Relaxed structures: Mo3ReS8

One point defect at a time was put into Mo3ReS8: S vacancy (site 4 of 4); Mo vacancy (site 3 of 3). The perfect cell has 24 atoms. Its lattice was held, and the atoms relaxed.

A neutral S vacancy (site 4 of 4) in Mo3ReS8 (Pmm2), 24-atom cell, relaxed in r2SCAN+D3(BJ) (VASP):
23
Lattice="-6.3258 0 0 3.1629 0 5.5006 0 12.2836 0" pbc="T T T"
S -1.581 1.55 0.928
Mo -4.744 6.131 0.917
Mo -1.581 6.125 0.917
S -4.744 10.774 0.87
S -1.581 10.776 0.92
Mo -3.197 0.009 1.843
Mo 0.034 0.009 1.843
S -3.166 4.573 1.834
S 0.003 4.573 1.834
S -3.162 7.683 1.835
S -0.001 7.683 1.835
S -3.185 10.762 3.65
S 0.022 10.762 3.65
S -3.16 1.536 3.704
S -0.003 1.536 3.704
Mo -3.163 6.126 3.667
Mo 0 6.126 3.667
Re -1.581 12.224 4.528
Re 1.581 0.027 4.598
S -1.581 4.573 4.588
S 1.581 4.572 4.585
S -1.581 7.682 4.583
S 1.581 7.678 4.586

A neutral S vacancy (site 4 of 4) in Mo3ReS8 (Pmm2), 24-atom cell, relaxed in rev-vdW-DF2 (VASP):
23
Lattice="-6.3071 0 0 3.1536 0 5.4876 0 12.3035 0" pbc="T T T"
S -1.577 1.57 0.92
Mo -4.73 6.143 0.916
Mo -1.577 6.137 0.916
S -4.73 10.769 0.874
S -1.577 10.775 0.92
Mo -3.186 0.008 1.831
Mo 0.032 0.008 1.831
S -3.157 4.568 1.831
S 0.003 4.568 1.831
S -3.152 7.712 1.832
S -0.001 7.712 1.832
S -3.171 10.763 3.638
S 0.018 10.763 3.638
S -3.152 1.555 3.691
S -0.001 1.555 3.691
Mo -3.153 6.137 3.66
Mo 0 6.137 3.66
Re -1.577 12.252 4.531
Re 1.577 0.022 4.587
S -1.577 4.567 4.579
S 1.577 4.566 4.575
S -1.577 7.712 4.573
S 1.577 7.707 4.576

A neutral S vacancy (site 4 of 4) in Mo3ReS8 (Pmm2), 24-atom cell, relaxed in optB88-vdW (CP2K):
23
Lattice="-6.3717 0 0 3.1859 0 5.5421 0 12.3376 0" pbc="T T T"
S -1.593 1.57 0.922
Mo -4.779 6.16 0.925
Mo -1.593 6.155 0.926
S -4.779 10.808 0.877
S -1.593 10.808 0.92
Mo -3.212 0.006 1.846
Mo 0.026 0.006 1.846
S -3.188 4.585 1.85
S 0.003 4.585 1.85
S -3.185 7.73 1.851
S -0.001 7.73 1.851
S -3.181 1.546 3.733
S -0.005 1.546 3.733
Mo -3.186 6.156 3.696
Mo 0 6.156 3.696
S -3.205 10.801 3.681
S 0.02 10.801 3.681
Re 1.593 0.024 4.633
S -1.593 4.585 4.624
S 1.593 4.584 4.621
S -1.593 7.73 4.62
S 1.593 7.725 4.622
Re -1.593 12.28 4.573

A neutral Mo vacancy (site 3 of 3) in Mo3ReS8 (Pmm2), 24-atom cell, relaxed in r2SCAN+D3(BJ) (VASP):
{"group": "Amm2", "cell": {"a": 12.284, "b": 6.326, "c": 11.001}, "sites": [["Mo", "2b", 0.5, 0, 0.8376], ["Mo", "4d", 0, 0.2471, 0.4114], ["Mo", "4e", 0.5, 0.2433, 0.0806], ["Re", "2a", 0, 0, 0.1755], ["Re", "2a", 0, 0, 0.6695], ["S", "4c", 0.1274, 0, 0.8322], ["S", "4c", 0.1299, 0, 0.3339], ["S", "4c", 0.3748, 0, 0.1648], ["S", "4c", 0.376, 0, 0.6667], ["S", "8f", 0.1232, 0.2479, 0.0843], ["S", "8f", 0.3749, 0.2487, 0.917]]}

A neutral Mo vacancy (site 3 of 3) in Mo3ReS8 (Pmm2), 24-atom cell, relaxed in rev-vdW-DF2 (VASP):
{"group": "Amm2", "cell": {"a": 12.303, "b": 6.307, "c": 10.975}, "sites": [["Mo", "2b", 0.5, 0, 0.8354], ["Mo", "4d", 0, 0.2492, 0.4111], ["Mo", "4e", 0.5, 0.2468, 0.0818], ["Re", "2a", 0, 0, 0.174], ["Re", "2a", 0, 0, 0.6718], ["S", "4c", 0.1304, 0, 0.8331], ["S", "4c", 0.131, 0, 0.3337], ["S", "4c", 0.3738, 0, 0.6668], ["S", "4c", 0.3745, 0, 0.167], ["S", "8f", 0.1252, 0.2491, 0.0839], ["S", "8f", 0.3747, 0.2473, 0.4157]]}

A neutral Mo vacancy (site 3 of 3) in Mo3ReS8 (Pmm2), 24-atom cell, relaxed in optB88-vdW (CP2K):
{"group": "Amm2", "cell": {"a": 12.338, "b": 6.372, "c": 11.084}, "sites": [["Mo", "2b", 0.5, 0, 0.8362], ["Mo", "4d", 0, 0.248, 0.4109], ["Mo", "4e", 0.5, 0.2456, 0.0815], ["Re", "2a", 0, 0, 0.175], ["Re", "2a", 0, 0, 0.6708], ["S", "4c", 0.1289, 0, 0.8321], ["S", "4c", 0.1306, 0, 0.3333], ["S", "4c", 0.3744, 0, 0.6668], ["S", "4c", 0.3746, 0, 0.1657], ["S", "8f", 0.1239, 0.2484, 0.0845], ["S", "8f", 0.3746, 0.2497, 0.4165]]}
